Relaxed structures: LaSi

In LaSi, one Si atom in 16 was replaced by Al or As. All runs used one cell of 32 atoms, in which the atoms and the lattice relaxed.

LaSi (Pnma), relaxed in r2SCAN+SOC:
{"group": "Pnma", "cell": {"a": 8.492, "b": 4.012, "c": 6.072}, "sites": [["La", "4c", 0.1798, 0.25, 0.1132], ["Si", "4c", 0.0332, 0.25, 0.6158]]}

Al substituting for Si in LaSi (Pnma), 1 in 16, relaxed in PBEsol:
32
Lattice="-0.001 7.9592 -6.0023 -0.001 -7.9592 -6.0023 -8.3588 0 -6.0037" pbc="T T T"
La -5.69 -1.036 -14.354
Si -8.087 -2.981 -14.304
Si -8.067 0.995 -14.309
Al -3.904 0.995 -12.732
La -6.871 -6.964 -11.324
Si -4.464 -4.99 -11.314
La -6.864 -3.004 -11.321
Si -4.46 -1.037 -11.288
La -6.874 0.995 -11.323
Si -4.46 3.027 -11.288
La -6.864 4.994 -11.321
La -2.69 -3.012 -9.667
Si -0.289 -0.994 -9.692
La -2.682 0.995 -9.673
Si -0.289 2.984 -9.692
La -2.69 5.002 -9.667
La -5.689 -4.934 -8.352
Si -8.086 -2.988 -8.302
La -5.684 -0.991 -8.328
Si -8.089 0.995 -8.302
La -5.684 2.98 -8.328
La -1.469 -4.931 -6.669
Si -3.907 -2.971 -6.695
La -1.497 -0.981 -6.684
Si -3.91 0.995 -6.717
La -1.497 2.971 -6.684
Si -3.907 4.961 -6.695
La -1.469 6.921 -6.669
Si -4.463 -0.979 -5.311
Si -0.265 -1.002 -3.696
La -2.647 0.995 -3.736
Si -0.265 2.992 -3.696

As substituting for Si in LaSi (Pnma), 1 in 16, relaxed in PBEsol:
32
Lattice="-0.0027 7.9528 -5.9816 -0.0027 -7.9528 -5.9816 -8.3472 0 -5.9854" pbc="T T T"
Si -8.072 -2.983 -14.265
La -5.682 -0.992 -14.267
Si -8.076 0.994 -14.263
As -3.85 0.994 -12.776
La -6.851 -6.959 -11.295
Si -4.449 -4.981 -11.262
La -6.862 -2.996 -11.299
La -6.821 0.994 -11.285
La -6.862 4.984 -11.299
Si -4.49 -1.089 -11.192
Si -4.49 3.077 -11.192
Si -0.286 -0.994 -9.674
La -2.688 0.994 -9.68
Si -0.286 2.982 -9.674
La -2.672 -2.994 -9.64
La -2.672 4.982 -9.64
La -5.68 -4.972 -8.285
Si -8.069 -2.982 -8.283
La -5.679 -0.99 -8.289
Si -8.075 0.994 -8.277
La -5.679 2.979 -8.289
La -1.512 -4.967 -6.665
Si -3.902 -2.965 -6.665
La -1.498 -0.988 -6.665
Si -3.893 0.994 -6.692
La -1.498 2.977 -6.665
Si -3.902 4.954 -6.665
La -1.512 6.956 -6.665
Si -4.446 -0.983 -5.28
Si -0.27 -0.991 -3.696
La -2.65 0.994 -3.702
Si -0.27 2.979 -3.696

As substituting for Si in LaSi (Pnma), 1 in 16, relaxed in r2SCAN+SOC:
32
Lattice="0.0013 8.0963 -6.072 0.0013 -8.0963 -6.072 -8.4603 0 -6.0701" pbc="T T T"
Si -8.179 -3.039 -14.481
La -5.749 -1.005 -14.461
Si -8.171 1.012 -14.476
As -3.851 1.012 -13.096
La -6.946 -7.084 -11.455
La -6.961 -3.072 -11.461
La -6.961 5.096 -11.461
Si -4.503 -5.093 -11.445
La -6.871 1.012 -11.444
Si -4.565 -1.2 -11.307
Si -4.565 3.224 -11.307
La -2.733 1.012 -9.873
La -2.699 -3.062 -9.77
Si -0.291 -1.014 -9.805
Si -0.291 3.039 -9.805
La -2.699 5.086 -9.77
La -5.751 -5.067 -8.389
Si -8.181 -3.033 -8.409
La -5.757 -1.004 -8.408
Si -8.182 1.012 -8.401
La -5.757 3.028 -8.408
La -1.547 -5.062 -6.768
La -1.511 -0.995 -6.773
Si -3.942 1.012 -6.802
La -1.511 3.019 -6.773
La -1.547 7.086 -6.768
Si -3.959 -2.998 -6.725
Si -3.959 5.022 -6.725
Si -4.504 -0.98 -5.373
La -2.664 1.012 -3.792
Si -0.26 -1.009 -3.747
Si -0.26 3.033 -3.747
